Relaxed structures from a DFT study of Y on Ta's site in Ta3N5 (Cmcm)

They can include metastable forms and reference structures, such as a clean host or a free molecule. Learned potentials proposed many of the starting structures, and made any amorphous part.

A periodic cell (N50Ta29Y, charge -2), relaxed in r2SCAN:
80
Lattice="0 -10.2616 0 0 0 10.2984 -9.6807 -5.1308 0" pbc="T T T"
Ta -7.749 -11.635 0.623
Ta -3.863 -11.619 0.612
N -0.002 -7.022 0.613
Ta -9.678 -6.535 0.572
Ta -5.814 -6.488 0.614
Ta -1.931 -6.505 0.627
N -5.781 -12.24 0.72
N -7.742 -7.116 0.748
N -3.904 -7.108 0.71
N -1.939 -1.977 0.751
N -9.673 -14.984 1.088
N -7.733 -9.777 1.225
N -3.859 -9.766 1.229
N -5.824 -4.635 1.229
N -1.956 -4.643 1.222
Ta -5.799 -13.331 2.572
N -7.625 -12.51 2.575
Ta -7.763 -8.248 2.571
Ta -3.899 -8.202 2.572
Y -0.008 -8.25 2.573
N -5.822 -7.521 2.572
N -2.073 -7.371 2.571
Ta -1.939 -3.115 2.569
N -0.004 -2.482 2.571
N -3.866 -2.397 2.572
N -7.725 -9.777 3.923
N -3.856 -9.766 3.917
N -5.822 -4.636 3.918
N -1.957 -4.643 3.922
N -9.665 -14.986 4.059
N -5.781 -12.238 4.424
N -7.743 -7.115 4.391
N -3.905 -7.111 4.429
N -1.94 -1.98 4.391
Ta -7.75 -11.636 4.523
Ta -3.865 -11.619 4.535
N -0.004 -7.024 4.531
Ta -5.816 -6.489 4.532
Ta -1.934 -6.5 4.525
Ta -9.68 -6.54 4.577
Ta -9.68 -14.061 5.789
Ta -7.731 -8.912 5.766
Ta -3.872 -8.884 5.763
Ta -5.805 -3.756 5.763
Ta -1.946 -3.778 5.769
N -7.733 -13.436 5.922
N -9.676 -8.347 5.915
N -5.808 -8.294 5.92
N -1.937 -8.307 5.927
N -3.865 -3.16 5.916
N -7.699 -10.74 6.391
N -3.87 -10.742 6.375
N -5.809 -5.612 6.375
N -1.983 -5.609 6.388
N -0.006 -0.526 6.428
N -5.79 -12.964 7.721
N -9.671 -12.911 7.725
Ta -7.723 -12.28 7.722
Ta -3.853 -12.284 7.724
N -7.73 -7.844 7.723
N -3.874 -7.832 7.723
Ta -9.666 -7.197 7.721
Ta -5.798 -7.154 7.723
Ta -1.923 -7.149 7.726
N -1.938 -2.715 7.72
N -9.68 -5.658 9.014
N -7.688 -10.742 9.055
N -3.867 -10.742 9.066
N -5.805 -5.612 9.067
N -1.981 -5.609 9.051
N -7.734 -13.44 9.523
N -9.678 -8.349 9.53
N -5.808 -8.296 9.527
N -1.938 -8.307 9.522
N -3.866 -3.16 9.53
Ta -7.734 -8.909 9.674
Ta -3.876 -8.885 9.677
Ta 0 -8.932 9.65
Ta -5.808 -3.756 9.68
Ta -1.949 -3.781 9.672

A periodic cell (N50Ta29Y), relaxed in r2SCAN:
80
Lattice="0 -10.2616 0 0 0 10.2984 -9.6807 -5.1308 0" pbc="T T T"
Ta -7.7 -11.646 0.627
Ta -3.841 -11.621 0.63
N -0.003 -7.181 0.563
Ta -9.675 -6.541 0.572
Ta -5.83 -6.491 0.624
Ta -1.973 -6.514 0.628
N -5.777 -12.234 0.708
N -3.903 -7.111 0.705
N -7.734 -7.145 0.76
N -1.942 -2.015 0.756
N -7.746 -9.803 1.213
N -3.86 -9.761 1.231
N -1.934 -4.67 1.211
N -5.822 -4.63 1.227
N -0.007 -0.045 1.887
N -7.624 -12.488 2.572
Ta -7.772 -8.277 2.575
Ta -3.905 -8.198 2.574
Y -0.005 -8.193 2.573
N -5.798 -7.518 2.574
N -2.064 -7.344 2.572
Ta -5.786 -3.066 2.573
Ta -1.915 -3.142 2.573
N 0 -2.706 2.573
N -3.882 -2.384 2.571
N -0.004 -0.058 3.247
N -7.731 -9.802 3.933
N -3.854 -9.762 3.917
N -1.948 -4.669 3.933
N -5.823 -4.63 3.92
N -5.779 -12.236 4.435
N -7.734 -7.144 4.384
N -3.903 -7.112 4.441
N -1.944 -2.014 4.386
Ta -7.704 -11.643 4.523
Ta -3.843 -11.621 4.521
Ta -5.833 -6.489 4.523
Ta -1.975 -6.509 4.519
N -0.003 -7.182 4.583
Ta -9.677 -6.531 4.576
Ta -7.749 -8.889 5.758
Ta -3.91 -8.886 5.755
Ta -5.773 -3.756 5.757
Ta -1.939 -3.755 5.759
N -9.679 -8.276 5.932
N -5.831 -8.291 5.935
N -3.848 -3.158 5.929
N -7.704 -13.446 5.965
Ta -0.003 -8.693 5.988
N -1.971 -8.315 5.971
N 0.001 -0.393 6.28
N -7.688 -10.729 6.378
N -3.863 -10.734 6.366
N -5.809 -5.604 6.368
N -1.999 -5.597 6.378
N -5.743 -12.91 7.723
N -9.678 -12.832 7.723
Ta -7.574 -12.198 7.726
Ta -3.808 -12.238 7.725
N -7.78 -7.775 7.721
N -3.931 -7.789 7.724
Ta -9.667 -7.063 7.721
Ta -5.848 -7.114 7.722
Ta -2.09 -7.068 7.724
N -1.896 -2.646 7.721
N -7.664 -10.727 9.063
N -3.852 -10.734 9.078
N -5.81 -5.604 9.076
N -2.02 -5.595 9.063
N -9.68 -5.523 9.172
N -7.707 -13.445 9.484
Ta -0.005 -8.694 9.455
N -9.68 -8.28 9.508
N -5.833 -8.292 9.512
N -1.972 -8.314 9.479
N -3.849 -3.158 9.519
Ta -7.75 -8.889 9.691
Ta -3.914 -8.886 9.688
Ta -5.775 -3.757 9.687
Ta -1.941 -3.756 9.688

A periodic cell (N50Ta29Y, charge +2), relaxed in r2SCAN:
80
Lattice="0 -10.2616 0 0 0 10.2984 -9.6807 -5.1308 0" pbc="T T T"
Ta -9.672 -6.757 0.502
Ta -7.694 -11.649 0.626
Ta -3.857 -11.606 0.635
N -0.002 -7.186 0.553
Ta -5.808 -6.478 0.628
Ta -1.975 -6.515 0.629
N -5.777 -12.23 0.706
N -3.899 -7.11 0.705
N -7.735 -7.089 0.792
N -1.941 -1.971 0.781
N -7.722 -9.791 1.197
N -3.863 -9.754 1.234
N -1.959 -4.66 1.197
N -5.814 -4.622 1.229
N -0.025 -0.04 1.921
N -0.001 -2.717 2.549
N -7.622 -12.477 2.575
Ta -7.755 -8.287 2.571
Ta -3.906 -8.196 2.576
Y -0.001 -8.148 2.582
N -5.793 -7.515 2.576
N -2.059 -7.328 2.576
Ta -1.938 -3.157 2.569
Ta -5.781 -3.064 2.574
N -3.883 -2.388 2.574
N -0.016 -0.083 3.164
N -3.856 -9.751 3.917
N -5.814 -4.619 3.92
N -7.719 -9.787 3.951
N -1.953 -4.654 3.95
N -7.748 -7.076 4.345
N -5.776 -12.226 4.439
N -3.903 -7.104 4.443
N -1.932 -1.956 4.354
Ta -7.695 -11.644 4.529
Ta -3.854 -11.603 4.516
Ta -5.817 -6.473 4.52
Ta -1.981 -6.509 4.521
N -0.003 -7.179 4.603
Ta -9.676 -6.696 4.652
Ta -7.723 -8.918 5.778
Ta -3.916 -8.88 5.757
Ta -5.767 -3.751 5.758
Ta -1.966 -3.781 5.778
N -9.678 -8.286 5.912
N -5.842 -8.273 5.922
N -3.84 -3.144 5.92
N -7.702 -13.438 5.956
Ta -0.005 -8.679 6.009
N -1.974 -8.31 5.961
N -9.678 -5.533 6.248
N -7.679 -10.728 6.396
N -3.872 -10.726 6.364
N -5.802 -5.595 6.367
N -2.022 -5.596 6.394
N -5.73 -12.911 7.722
Ta -7.564 -12.228 7.726
Ta -3.8 -12.219 7.724
N -7.799 -7.763 7.725
N -3.944 -7.793 7.723
N 0 -7.707 7.73
Ta -5.858 -7.094 7.721
Ta -2.102 -7.091 7.724
Ta -9.667 -7.007 7.727
N -1.876 -2.633 7.724
N -7.652 -10.735 9.052
N -3.864 -10.73 9.081
N -5.802 -5.599 9.078
N -2.029 -5.604 9.054
N -9.677 -5.547 9.223
Ta -0.007 -8.693 9.448
N -7.706 -13.442 9.49
N -9.678 -8.313 9.521
N -5.836 -8.276 9.522
N -1.974 -8.314 9.486
N -3.848 -3.151 9.521
Ta -7.712 -8.925 9.663
Ta -3.915 -8.884 9.69
Ta -5.773 -3.757 9.689
Ta -1.979 -3.787 9.661

A periodic cell (N50Ta29Y, charge +2, atomic moments summing to 1.4 μB), relaxed in r2SCAN:
80
Lattice="0 -10.2616 0 0 0 10.2984 -9.6807 -5.1308 0" pbc="T T T"
Ta -9.675 -6.719 0.53
Ta -7.693 -11.649 0.624
Ta -3.854 -11.614 0.631
N -0.002 -7.187 0.56
Ta -5.817 -6.485 0.626
Ta -1.98 -6.516 0.628
N -5.776 -12.232 0.709
N -3.902 -7.111 0.706
N -7.734 -7.125 0.776
N -1.942 -1.998 0.77
N -7.741 -9.798 1.204
N -3.86 -9.759 1.232
N -1.941 -4.665 1.203
N -5.823 -4.627 1.229
N -0.009 -0.014 1.906
N -7.62 -12.475 2.575
Ta -7.744 -8.292 2.572
Ta -3.905 -8.201 2.576
Y -0.005 -8.109 2.577
N -5.802 -7.527 2.573
N -2.067 -7.327 2.576
Ta -1.945 -3.161 2.571
Ta -5.785 -3.069 2.576
N -0.001 -2.658 2.567
N -3.877 -2.397 2.573
N -0.003 -0.046 3.181
N -7.73 -9.796 3.942
N -3.846 -9.758 3.917
N -1.942 -4.664 3.943
N -5.825 -4.626 3.922
N -5.777 -12.231 4.438
N -7.736 -7.127 4.367
N -3.905 -7.11 4.441
N -1.942 -1.997 4.371
Ta -7.695 -11.643 4.532
Ta -3.854 -11.613 4.519
Ta -5.822 -6.483 4.524
Ta -1.983 -6.51 4.525
N -0.003 -7.186 4.595
Ta -9.677 -6.701 4.601
Ta -7.719 -8.907 5.772
Ta -3.909 -8.886 5.758
Ta -5.773 -3.756 5.76
Ta -1.968 -3.772 5.773
N -9.678 -8.263 5.909
N -5.834 -8.287 5.933
N -3.846 -3.156 5.928
N -7.706 -13.44 5.967
Ta -0.004 -8.68 6.016
N -1.971 -8.311 5.969
N -9.678 -5.525 6.212
N -7.689 -10.727 6.389
N -3.865 -10.733 6.363
N -5.811 -5.602 6.366
N -2.014 -5.595 6.388
N -5.733 -12.908 7.723
Ta -7.561 -12.212 7.729
Ta -3.804 -12.225 7.724
N -7.799 -7.761 7.722
N -3.94 -7.791 7.725
N 0 -7.693 7.731
Ta -5.854 -7.102 7.722
Ta -2.104 -7.077 7.727
Ta -9.668 -7.007 7.715
N -1.876 -2.631 7.721
N -7.664 -10.727 9.059
N -3.852 -10.734 9.082
N -5.809 -5.604 9.079
N -2.018 -5.596 9.059
N -9.678 -5.533 9.22
Ta -0.006 -8.688 9.443
N -7.707 -13.442 9.486
N -9.678 -8.271 9.523
N -5.833 -8.288 9.516
N -1.971 -8.313 9.483
N -3.85 -3.158 9.518
Ta -7.715 -8.908 9.673
Ta -3.911 -8.887 9.688
Ta -5.776 -3.761 9.688
Ta -1.976 -3.773 9.672

A periodic cell (N50Ta29Y, charge +4), relaxed in r2SCAN:
80
Lattice="0 -10.2616 0 0 0 10.2984 -9.6807 -5.1308 0" pbc="T T T"
Ta -2.002 -6.409 0.539
Ta -0.061 -1.432 0.545
Ta -3.864 -11.592 0.593
Ta -5.811 -6.485 0.569
N -5.792 -12.201 0.732
Ta -7.705 -11.692 0.729
N -1.98 -1.997 0.698
N -7.758 -6.928 0.908
N -3.833 -7.032 0.957
N -0.056 -9.844 1.116
N -7.772 -9.777 1.199
N -3.881 -9.756 1.192
N -5.931 -4.622 1.247
N -2.067 -4.593 1.208
N -0.117 -6.853 1.35
N -0.707 -6.919 2.53
N -7.58 -12.708 2.573
Ta -7.872 -8.33 2.573
Ta -4.141 -8.296 2.571
N -5.909 -7.747 2.576
Y -8.066 -4.831 2.592
Ta -1.981 -3.1 2.576
Ta -5.67 -3.018 2.574
N -0.076 -2.44 2.577
N -3.824 -2.252 2.574
N -0.155 -6.805 3.718
N -5.922 -4.616 3.897
N -2.058 -4.592 3.946
N -7.743 -9.762 3.963
N -3.86 -9.751 3.958
N -0.082 -9.838 4.041
N -3.837 -7.028 4.193
N -7.761 -6.884 4.21
N -5.801 -12.19 4.41
Ta -7.717 -11.69 4.393
N -1.984 -1.997 4.453
Ta -3.867 -11.588 4.557
Ta -5.816 -6.482 4.579
Ta -2.021 -6.4 4.623
Ta -0.065 -1.428 4.605
N -7.875 -13.345 5.763
Ta -7.746 -8.972 5.814
Ta -0.061 -9.045 5.801
Ta -3.865 -8.898 5.785
N -1.913 -8.221 5.839
Ta -5.888 -3.715 5.782
Ta -2.002 -3.69 5.788
N -9.674 -8.327 5.904
N -5.805 -8.244 5.859
N -3.953 -3.139 5.933
N -7.842 -10.773 6.364
N -3.888 -10.709 6.406
N -5.818 -5.586 6.369
N -1.968 -5.589 6.388
N -0.037 -0.555 6.454
N -5.934 -12.996 7.719
Ta -7.851 -12.257 7.726
Ta -3.926 -12.285 7.724
N -7.708 -7.852 7.727
N -0.038 -7.877 7.726
N -3.859 -7.832 7.722
Ta -9.661 -7.237 7.728
Ta -1.918 -7.152 7.729
Ta -5.799 -7.138 7.722
N -1.985 -2.699 7.722
N -3.881 -10.712 9.037
N -0.06 -0.549 8.999
N -7.795 -10.768 9.084
N -5.809 -5.59 9.078
N -1.946 -5.594 9.067
N -9.675 -8.33 9.543
N -3.948 -3.145 9.51
N -5.802 -8.249 9.588
N -1.922 -8.227 9.611
N -7.868 -13.353 9.67
Ta -7.739 -8.959 9.655
Ta -0.065 -9.039 9.664
Ta -3.866 -8.902 9.661
Ta -5.885 -3.719 9.663
Ta -2 -3.698 9.667

A periodic cell (N50Ta29Y, charge +1, atomic moments summing to 0.7 μB), relaxed in r2SCAN:
80
Lattice="0 -10.2616 0 0 0 10.2984 -9.6807 -5.1308 0" pbc="T T T"
Ta -9.671 -6.655 0.526
Ta -7.699 -11.648 0.631
Ta -3.85 -11.616 0.633
N -0.002 -7.183 0.565
Ta -5.817 -6.487 0.626
Ta -1.971 -6.515 0.633
N -5.776 -12.232 0.71
N -3.901 -7.111 0.707
N -7.736 -7.123 0.768
N -1.939 -2.001 0.76
N -7.738 -9.799 1.208
N -3.862 -9.759 1.233
N -1.941 -4.667 1.208
N -5.817 -4.627 1.23
N -0.028 -0.026 1.868
N 0 -2.713 2.547
N -7.622 -12.487 2.576
Ta -7.767 -8.283 2.575
Ta -3.906 -8.197 2.577
Y -0.003 -8.175 2.582
N -5.801 -7.514 2.576
N -2.063 -7.34 2.577
Ta -1.92 -3.151 2.572
Ta -5.781 -3.065 2.576
N -3.877 -2.384 2.574
N -0.017 -0.099 3.172
N -7.732 -9.795 3.94
N -3.854 -9.756 3.919
N -1.943 -4.663 3.939
N -5.822 -4.624 3.922
N -5.777 -12.229 4.438
N -7.746 -7.114 4.371
N -3.904 -7.106 4.443
N -1.933 -1.987 4.376
Ta -7.701 -11.642 4.529
Ta -3.848 -11.612 4.52
Ta -5.826 -6.481 4.522
Ta -1.976 -6.509 4.522
N -0.003 -7.184 4.594
Ta -9.676 -6.578 4.598
Ta -7.741 -8.897 5.764
Ta -3.913 -8.883 5.759
Ta -5.769 -3.754 5.761
Ta -1.947 -3.762 5.763
N -9.679 -8.263 5.913
N -5.837 -8.282 5.929
N -3.843 -3.15 5.925
N -7.704 -13.442 5.966
Ta -0.004 -8.682 6.008
N -1.972 -8.313 5.97
N -9.678 -5.523 6.273
N -7.69 -10.724 6.387
N -3.863 -10.73 6.366
N -5.808 -5.6 6.369
N -2.005 -5.593 6.385
N -5.737 -12.91 7.723
N -9.68 -12.826 7.735
Ta -7.569 -12.206 7.729
Ta -3.806 -12.233 7.724
N -7.788 -7.774 7.723
N -3.937 -7.792 7.724
Ta -5.851 -7.108 7.722
Ta -2.097 -7.072 7.726
Ta -9.667 -7.046 7.714
N -1.886 -2.644 7.723
N -7.655 -10.73 9.063
N -3.854 -10.734 9.081
N -5.808 -5.603 9.078
N -2.028 -5.6 9.064
N -9.678 -5.535 9.195
N -7.707 -13.445 9.487
Ta -0.007 -8.694 9.46
N -9.678 -8.296 9.515
N -5.832 -8.285 9.517
N -1.971 -8.316 9.483
N -3.85 -3.156 9.519
Ta -7.729 -8.906 9.681
Ta -3.913 -8.888 9.689
Ta -5.774 -3.759 9.689
Ta -1.96 -3.77 9.679

A periodic cell (N50Ta29Y, charge +3, atomic moments summing to 0.7 μB), relaxed in r2SCAN:
80
Lattice="0 -10.2616 0 0 0 10.2984 -9.6807 -5.1308 0" pbc="T T T"
N -0.003 -7.187 0.548
Ta -9.676 -6.828 0.489
Ta -7.683 -11.647 0.616
Ta -3.857 -11.602 0.634
Ta -5.813 -6.474 0.628
Ta -1.989 -6.513 0.62
N -5.773 -12.23 0.706
N -3.904 -7.109 0.704
N -7.737 -7.085 0.799
N -1.94 -1.96 0.791
N -7.723 -9.788 1.192
N -3.858 -9.753 1.233
N -1.961 -4.655 1.192
N -5.822 -4.622 1.23
N -9.676 -5.155 1.957
N -7.618 -12.466 2.574
Ta -7.734 -8.295 2.57
Ta -3.906 -8.199 2.574
Y -0.004 -8.063 2.576
N -5.795 -7.531 2.573
N -2.066 -7.315 2.574
Ta -1.961 -3.166 2.571
Ta -5.783 -3.068 2.574
N -0.002 -2.665 2.569
N -3.883 -2.403 2.573
N -9.672 -5.173 3.15
N -3.846 -9.752 3.915
N -5.822 -4.621 3.919
N -7.713 -9.787 3.955
N -1.957 -4.655 3.957
N -7.738 -7.085 4.344
N -5.774 -12.23 4.44
N -3.906 -7.108 4.441
N -1.941 -1.961 4.353
Ta -7.685 -11.646 4.536
Ta -3.858 -11.601 4.516
Ta -5.816 -6.472 4.522
Ta -1.992 -6.511 4.53
N -0.004 -7.187 4.603
Ta -9.678 -6.821 4.649
Ta -7.693 -8.926 5.789
Ta -3.909 -8.882 5.755
Ta -5.775 -3.753 5.757
Ta -1.996 -3.788 5.792
N -9.677 -8.295 5.921
N -5.833 -8.276 5.928
N -3.849 -3.147 5.924
N -7.707 -13.437 5.957
Ta -0.004 -8.69 6.018
N -1.971 -8.309 5.96
N -9.679 -5.546 6.192
N -7.675 -10.731 6.399
N -3.878 -10.729 6.361
N -5.803 -5.597 6.365
N -2.029 -5.598 6.399
N -5.729 -12.911 7.723
Ta -7.558 -12.234 7.727
Ta -3.801 -12.209 7.724
N -3.945 -7.792 7.725
N -7.807 -7.75 7.724
N -0.001 -7.715 7.726
Ta -5.859 -7.084 7.722
Ta -2.107 -7.097 7.724
Ta -9.668 -6.964 7.724
N -1.869 -2.621 7.723
N -7.655 -10.732 9.047
N -2.023 -5.6 9.048
N -3.866 -10.729 9.084
N -5.8 -5.599 9.08
N -9.678 -5.545 9.246
Ta -0.006 -8.691 9.431
N -7.707 -13.439 9.492
N -9.679 -8.302 9.52
N -5.834 -8.277 9.521
N -1.972 -8.309 9.49
N -3.851 -3.149 9.522
Ta -7.692 -8.926 9.653
Ta -3.911 -8.882 9.69
Ta -5.777 -3.757 9.69
Ta -2 -3.79 9.652

A periodic cell (N50Ta29Y, charge -2), relaxed in r2SCAN:
80
Lattice="0 -10.2616 0 0 0 10.2984 -9.6807 -5.1308 0" pbc="T T T"
Ta -7.747 -11.639 0.626
Ta -3.866 -11.631 0.63
Ta -9.677 -6.496 0.58
Ta -5.807 -6.5 0.631
Ta -1.924 -6.511 0.627
N -0.001 -7.09 0.736
N -5.805 -12.229 0.758
N -7.749 -7.089 0.758
N -3.877 -7.098 0.758
N -1.934 -1.959 0.758
N -7.753 -9.79 1.234
N -3.903 -9.779 1.235
N -0.002 -9.775 1.163
N -1.941 -4.662 1.233
N -5.788 -4.649 1.235
N -0.007 -2.509 2.521
N -7.74 -12.709 2.566
Ta -7.763 -8.262 2.568
Ta -0.015 -8.278 2.596
Ta -3.898 -8.241 2.566
N -5.821 -7.556 2.557
N -1.951 -7.586 2.568
Ta -5.812 -3.109 2.569
Ta -1.948 -3.132 2.567
N -3.871 -2.422 2.555
N 0 -9.863 3.768
N -7.705 -9.791 3.92
N -3.873 -9.768 3.929
N -1.968 -4.664 3.917
N -5.797 -4.638 3.929
N -0.001 -7.052 4.33
N -5.781 -12.217 4.351
N -7.745 -7.111 4.36
N -3.902 -7.08 4.352
N -1.945 -1.988 4.362
Ta -7.734 -11.657 4.547
Ta -3.856 -11.622 4.536
Ta -5.827 -6.491 4.538
Ta -0.003 -1.37 4.462
Ta -1.95 -6.528 4.551
Ta -7.743 -8.909 5.745
Ta -1.927 -3.778 5.739
Ta -3.896 -8.873 5.766
Ta -5.774 -3.741 5.768
Y -9.673 -14.02 5.859
N -7.613 -13.305 5.949
N -9.675 -8.469 5.922
N -5.807 -8.257 5.913
N -3.86 -3.126 5.917
N -2.056 -8.177 5.954
N -0.015 -0.727 6.296
N -7.687 -10.726 6.386
N -3.86 -10.732 6.378
N -5.824 -5.6 6.378
N -1.991 -5.596 6.386
Ta -7.698 -12.253 7.736
Ta -3.842 -12.271 7.733
N -7.733 -7.861 7.734
Ta -9.67 -7.199 7.68
Ta -5.811 -7.14 7.736
Ta -1.951 -7.124 7.736
N -1.933 -2.731 7.736
N -5.755 -12.962 7.774
N -9.672 -12.78 7.842
N -3.912 -7.828 7.776
N -9.671 -5.618 9.027
N -7.692 -10.733 9.09
N -3.861 -10.737 9.075
N -5.806 -5.607 9.076
N -1.973 -5.604 9.091
N -7.724 -13.432 9.547
N -1.95 -8.306 9.544
Ta -0.002 -8.887 9.647
N -9.679 -8.317 9.575
N -5.82 -8.28 9.565
N -3.857 -3.147 9.567
Ta -7.751 -8.889 9.687
Ta -3.889 -8.887 9.679
Ta -5.798 -3.756 9.68
Ta -1.937 -3.76 9.685

A periodic cell (N50Ta29Y), relaxed in r2SCAN:
80
Lattice="0 -10.2616 0 0 0 10.2984 -9.6807 -5.1308 0" pbc="T T T"
Ta -7.743 -11.571 0.624
Ta -3.889 -11.618 0.605
Ta -9.638 -6.455 0.557
Ta -5.762 -6.486 0.594
N -7.719 -7.064 0.748
Ta -1.921 -6.498 0.691
N -1.913 -1.93 0.731
N -9.666 -12.177 0.755
N -5.818 -12.206 0.762
N -3.859 -7.101 0.785
N -9.677 -14.876 1.149
N -3.884 -9.77 1.216
N -7.768 -9.713 1.217
N -5.817 -4.655 1.226
N -1.946 -4.624 1.236
Ta -5.824 -3.128 2.546
Ta -1.962 -3.063 2.526
N -3.886 -2.434 2.518
Ta -9.641 -13.428 2.588
N -7.747 -12.686 2.561
Ta -3.853 -8.299 2.635
Ta -7.713 -8.209 2.587
N -5.768 -7.575 2.619
N -1.918 -7.572 2.551
N -9.678 -7.483 2.557
N -9.571 -14.985 3.806
N -3.788 -9.823 3.93
N -7.736 -9.73 3.917
N -5.712 -4.684 3.923
N -1.891 -4.604 3.87
N -5.818 -12.246 4.315
N -0.007 -7.067 4.371
N -7.731 -7.039 4.407
Ta -1.895 -6.395 4.379
N -1.995 -2.078 4.354
Ta -0.048 -1.398 4.407
Ta -3.917 -11.654 4.513
Ta -7.716 -11.592 4.542
N -3.754 -7.212 4.5
Ta -5.739 -6.553 4.559
Ta -5.761 -3.779 5.732
Y -9.574 -13.937 5.823
Ta -7.704 -8.821 5.776
Ta -1.917 -3.746 5.784
Ta -3.641 -9.04 5.908
N -5.776 -8.311 5.929
N -3.845 -3.197 5.912
N -0.002 -3.03 5.907
N -7.563 -13.286 5.956
N -1.906 -9.808 6.249
N -4.28 -10.856 6.345
N -1.896 -5.707 6.28
N -0.936 -0.515 6.304
N -7.742 -10.674 6.363
N -5.806 -5.619 6.383
Ta -3.921 -12.269 7.698
Ta -7.679 -12.197 7.73
N -3.763 -7.8 7.655
N -7.758 -7.722 7.71
Ta -5.775 -7.158 7.675
N -1.97 -2.807 7.738
Ta -0.096 -1.962 7.718
N -5.771 -12.989 7.788
N -9.67 -12.728 7.803
Ta -1.896 -6.962 7.879
N -9.629 -5.53 8.982
N -7.685 -10.672 9.085
N -3.802 -10.728 9.055
N -5.759 -5.605 9.073
N -1.939 -5.547 9.124
N -7.727 -13.369 9.534
N -5.768 -8.282 9.494
N 0 -3.079 9.486
N -1.924 -8.247 9.581
N -3.872 -3.142 9.591
Ta -9.656 -13.94 9.652
Ta -3.839 -8.883 9.687
Ta -7.723 -8.818 9.653
Ta -5.808 -3.751 9.67
Ta -1.96 -3.673 9.713

A periodic cell (N50Ta29Y, charge -1, atomic moments summing to 0.6 μB), relaxed in r2SCAN:
80
Lattice="0 -10.2616 0 0 0 10.2984 -9.6807 -5.1308 0" pbc="T T T"
Ta -7.74 -11.578 0.626
Ta -3.882 -11.622 0.608
Ta -9.642 -6.459 0.559
Ta -5.761 -6.489 0.594
N -9.667 -12.177 0.748
N -7.718 -7.066 0.745
Ta -1.917 -6.488 0.672
N -1.91 -1.935 0.736
N -5.815 -12.206 0.76
N -3.856 -7.098 0.779
N -9.679 -14.879 1.151
N -3.879 -9.769 1.22
N -7.765 -9.719 1.216
N -5.816 -4.657 1.226
N -1.935 -4.625 1.237
Ta -1.961 -3.07 2.542
N -3.885 -2.44 2.518
Ta -9.653 -13.419 2.592
N -7.743 -12.689 2.551
Ta -3.846 -8.286 2.631
Ta -7.717 -8.209 2.588
N -5.766 -7.569 2.609
N -1.918 -7.557 2.56
N -9.672 -7.49 2.559
Ta -5.822 -3.13 2.552
N -9.594 -14.974 3.807
N -3.788 -9.803 3.927
N -7.723 -9.733 3.915
N -5.726 -4.681 3.923
N -1.912 -4.608 3.893
N -5.818 -12.244 4.317
N -1.997 -2.025 4.331
N -9.676 -12.173 4.35
N -7.721 -7.044 4.405
Ta -1.896 -6.422 4.444
Ta -0.046 -1.385 4.426
Ta -7.717 -11.601 4.545
Ta -3.915 -11.632 4.524
N -3.767 -7.196 4.496
Ta -5.746 -6.554 4.558
Ta -5.773 -3.775 5.735
Y -9.655 -13.918 5.823
Ta -7.689 -8.829 5.769
Ta -1.917 -3.729 5.773
N -7.588 -13.296 5.949
Ta -3.596 -8.995 5.895
N -5.761 -8.318 5.923
N -9.67 -8.175 5.897
N -3.855 -3.181 5.902
N -1.898 -9.875 6.265
N -1.896 -5.62 6.33
N -0.943 -0.572 6.321
N -4.259 -10.837 6.354
N -7.739 -10.679 6.366
N -5.795 -5.618 6.383
Ta -3.92 -12.264 7.686
Ta -7.684 -12.209 7.724
N -3.776 -7.805 7.664
N -7.745 -7.733 7.706
Ta -5.775 -7.162 7.674
N -1.974 -2.798 7.744
Ta -0.086 -1.964 7.705
N -5.774 -12.996 7.782
N -9.664 -12.734 7.814
Ta -1.901 -6.994 7.824
N -9.625 -5.535 8.982
N -7.683 -10.68 9.082
N -3.805 -10.729 9.06
N -5.758 -5.607 9.071
N -1.947 -5.56 9.109
N -7.724 -13.376 9.537
N -5.77 -8.286 9.499
N -9.677 -8.218 9.486
N -1.924 -8.252 9.571
N -3.872 -3.143 9.591
Ta -9.66 -13.945 9.651
Ta -3.837 -8.884 9.689
Ta -7.726 -8.826 9.652
Ta -5.804 -3.753 9.67
Ta -1.958 -3.689 9.697

A periodic cell (N50Ta29Y, charge +2), relaxed in r2SCAN:
80
Lattice="0 -10.2616 0 0 0 10.2984 -9.6807 -5.1308 0" pbc="T T T"
Ta -7.705 -11.638 0.64
Ta -3.881 -11.61 0.586
N 0 -7.092 0.624
Ta -5.787 -6.483 0.587
Ta -1.96 -6.504 0.643
N -5.792 -12.238 0.704
N -3.88 -7.114 0.697
N -9.654 -15.106 0.775
N -7.701 -7.131 0.771
Ta -9.67 -6.728 0.77
N -1.969 -1.987 0.77
N -7.696 -9.791 1.22
N -3.859 -9.771 1.205
N -1.978 -4.657 1.218
N -5.826 -4.641 1.199
Y -0.005 -8.513 2.548
N -7.671 -12.586 2.554
Ta -7.602 -8.283 2.557
Ta -3.856 -8.245 2.556
N -9.675 -7.62 2.56
N -5.763 -7.555 2.556
N -2.015 -7.446 2.555
Ta -5.834 -3.117 2.553
Ta -2.081 -3.145 2.553
N -3.914 -2.435 2.554
N -7.69 -9.791 3.895
N -3.854 -9.773 3.908
N -1.965 -4.655 3.895
N -5.82 -4.641 3.91
N -9.675 -15.097 4.329
N -7.703 -7.125 4.341
Ta -9.673 -6.725 4.348
N -1.969 -1.989 4.34
N -5.792 -12.241 4.402
N -3.883 -7.114 4.409
Ta -7.707 -11.639 4.474
Ta -3.881 -11.612 4.527
N -0.001 -7.095 4.483
Ta -5.789 -6.479 4.53
Ta -1.962 -6.501 4.467
Ta -7.691 -8.903 5.732
Ta -1.981 -3.774 5.73
Ta -3.876 -8.885 5.752
Ta -0.001 -8.626 5.753
N -9.673 -8.207 5.829
Ta -5.802 -3.759 5.759
N -7.705 -13.413 5.933
N -5.807 -8.295 5.903
N -1.965 -8.288 5.942
N -3.862 -3.168 5.897
N -7.709 -10.724 6.343
N -1.977 -5.592 6.344
N -3.852 -10.747 6.357
N -5.826 -5.617 6.361
N -9.679 -5.357 7.077
N -5.766 -12.935 7.703
N -9.672 -12.787 7.708
Ta -3.86 -12.28 7.706
Ta -7.68 -12.22 7.707
N -7.744 -7.898 7.705
N -3.899 -7.806 7.706
Ta -9.667 -7.363 7.705
Ta -5.79 -7.153 7.707
Ta -1.972 -7.086 7.708
N -1.923 -2.747 7.705
N -9.659 -5.359 8.323
N -7.701 -10.724 9.063
N -3.85 -10.747 9.052
N -5.817 -5.617 9.05
N -1.966 -5.59 9.066
N -7.704 -13.413 9.474
N -5.809 -8.296 9.51
N -1.965 -8.294 9.467
N -3.862 -3.168 9.514
N -9.673 -8.204 9.58
Ta -5.804 -3.756 9.645
Ta -7.692 -8.905 9.676
Ta -3.879 -8.885 9.655
Ta -0.001 -8.626 9.658
Ta -1.985 -3.771 9.679
